Relaxed structures: Mg5Zn

In Mg5Zn, every Mg atom was replaced by Al or In. Each began in the structure of Mg5Zn, and the atoms and the lattice relaxed within its symmetry.

Mg5Zn (Pmma), relaxed in r2SCAN:
{"group": "Pmma", "cell": {"a": 9.606, "b": 3.237, "c": 8.118}, "sites": [["Mg", "2a", 0, 0, 0], ["Mg", "2e", 0.25, 0, 0.4544], ["Mg", "2f", 0.25, 0.5, 0.1127], ["Mg", "4j", 0.0346, 0.5, 0.6809], ["Zn", "2e", 0.25, 0, 0.8155]]}

Mg5Zn (Pmma), relaxed in PBEsol:
{"group": "Pmma", "cell": {"a": 9.573, "b": 3.245, "c": 8.094}, "sites": [["Mg", "2a", 0, 0, 0], ["Mg", "2e", 0.25, 0, 0.454], ["Mg", "2f", 0.25, 0.5, 0.1122], ["Mg", "4j", 0.0351, 0.5, 0.6808], ["Zn", "2e", 0.25, 0, 0.815]]}

Mg5Zn (Pmma), relaxed in HSE06:
{"group": "Pmma", "cell": {"a": 9.673, "b": 3.268, "c": 8.171}, "sites": [["Mg", "2a", 0, 0, 0], ["Mg", "2e", 0.25, 0, 0.4561], ["Mg", "2f", 0.25, 0.5, 0.1146], ["Mg", "4j", 0.033, 0.5, 0.6803], ["Zn", "2e", 0.25, 0, 0.8152]]}

Mg5Zn (Pmma), relaxed in HSE12s:
{"group": "Pmma", "cell": {"a": 9.701, "b": 3.264, "c": 8.2}, "sites": [["Mg", "2a", 0, 0, 0], ["Mg", "2e", 0.25, 0, 0.4567], ["Mg", "2f", 0.25, 0.5, 0.116], ["Mg", "4j", 0.0318, 0.5, 0.6801], ["Zn", "2e", 0.25, 0, 0.8154]]}

Al5Zn (Pmma), relaxed in PBEsol:
{"group": "Pmma", "cell": {"a": 9.009, "b": 2.764, "c": 7.745}, "sites": [["Al", "2a", 0, 0, 0], ["Al", "2e", 0.25, 0, 0.4522], ["Al", "2f", 0.25, 0.5, 0.1251], ["Al", "4j", 0.0146, 0.5, 0.6744], ["Zn", "2e", 0.25, 0, 0.8057]]}

Al5Zn (Pmma), relaxed in HSE06:
{"group": "Pmma", "cell": {"a": 9.09, "b": 2.773, "c": 7.808}, "sites": [["Al", "2a", 0, 0, 0], ["Al", "2e", 0.25, 0, 0.4487], ["Al", "2f", 0.25, 0.5, 0.1236], ["Al", "4j", 0.0117, 0.5, 0.6741], ["Zn", "2e", 0.25, 0, 0.8027]]}

Al5Zn (Pmma), relaxed in HSE12s:
{"group": "Pmma", "cell": {"a": 9.099, "b": 2.772, "c": 7.811}, "sites": [["Al", "2a", 0, 0, 0], ["Al", "2e", 0.25, 0, 0.4486], ["Al", "2f", 0.25, 0.5, 0.124], ["Al", "4j", 0.0109, 0.5, 0.6739], ["Zn", "2e", 0.25, 0, 0.8026]]}

In5Zn (Pmma), unstable to distortion according to a learned potential, relaxed in PBEsol:
{"group": "Pmma", "cell": {"a": 9.143, "b": 3.551, "c": 8.879}, "sites": [["In", "2a", 0, 0, 0], ["In", "2e", 0.25, 0, 0.4396], ["In", "2f", 0.25, 0.5, 0.1314], ["In", "4j", 0.0439, 0.5, 0.6724], ["Zn", "2e", 0.25, 0, 0.8149]]}

In5Zn (Pmma), unstable to distortion according to a learned potential, relaxed in HSE06:
{"group": "Pmma", "cell": {"a": 9.294, "b": 3.608, "c": 9.005}, "sites": [["In", "2a", 0, 0, 0], ["In", "2e", 0.25, 0, 0.4415], ["In", "2f", 0.25, 0.5, 0.1309], ["In", "4j", 0.0417, 0.5, 0.6728], ["Zn", "2e", 0.25, 0, 0.8146]]}

In5Zn (Pmma), unstable to distortion according to a learned potential, relaxed in HSE12s:
{"group": "Pmma", "cell": {"a": 9.299, "b": 3.607, "c": 9.009}, "sites": [["In", "2a", 0, 0, 0], ["In", "2e", 0.25, 0, 0.4417], ["In", "2f", 0.25, 0.5, 0.1308], ["In", "4j", 0.0403, 0.5, 0.6727], ["Zn", "2e", 0.25, 0, 0.8134]]}

In5Zn (Pmma), held on the lattice of Mg5Zn, relaxed in r2SCAN:
{"group": "Pmma", "cell": {"a": 9.604, "b": 3.238, "c": 8.117}, "sites": [["In", "2a", 0, 0, 0], ["In", "2e", 0.25, 0, 0.436], ["In", "2f", 0.25, 0.5, 0.1105], ["In", "4j", 0.0348, 0.5, 0.6734], ["Zn", "2e", 0.25, 0, 0.8023]]}

In5Zn (Pmma), held on the lattice of Mg5Zn, relaxed in PBEsol:
{"group": "Pmma", "cell": {"a": 9.573, "b": 3.245, "c": 8.094}, "sites": [["In", "2a", 0, 0, 0], ["In", "2e", 0.25, 0, 0.4376], ["In", "2f", 0.25, 0.5, 0.1111], ["In", "4j", 0.0343, 0.5, 0.6741], ["Zn", "2e", 0.25, 0, 0.8035]]}

In5Zn (Pmma), held on the lattice of Mg5Zn, relaxed in HSE06:
{"group": "Pmma", "cell": {"a": 9.676, "b": 3.265, "c": 8.175}, "sites": [["In", "2a", 0, 0, 0], ["In", "2e", 0.25, 0, 0.4374], ["In", "2f", 0.25, 0.5, 0.1108], ["In", "4j", 0.0324, 0.5, 0.6738], ["Zn", "2e", 0.25, 0, 0.8024]]}

In5Zn (Pmma), held on the lattice of Mg5Zn, relaxed in HSE12s:
{"group": "Pmma", "cell": {"a": 9.701, "b": 3.264, "c": 8.2}, "sites": [["In", "2a", 0, 0, 0], ["In", "2e", 0.25, 0, 0.4387], ["In", "2f", 0.25, 0.5, 0.1121], ["In", "4j", 0.0316, 0.5, 0.6738], ["Zn", "2e", 0.25, 0, 0.8029]]}
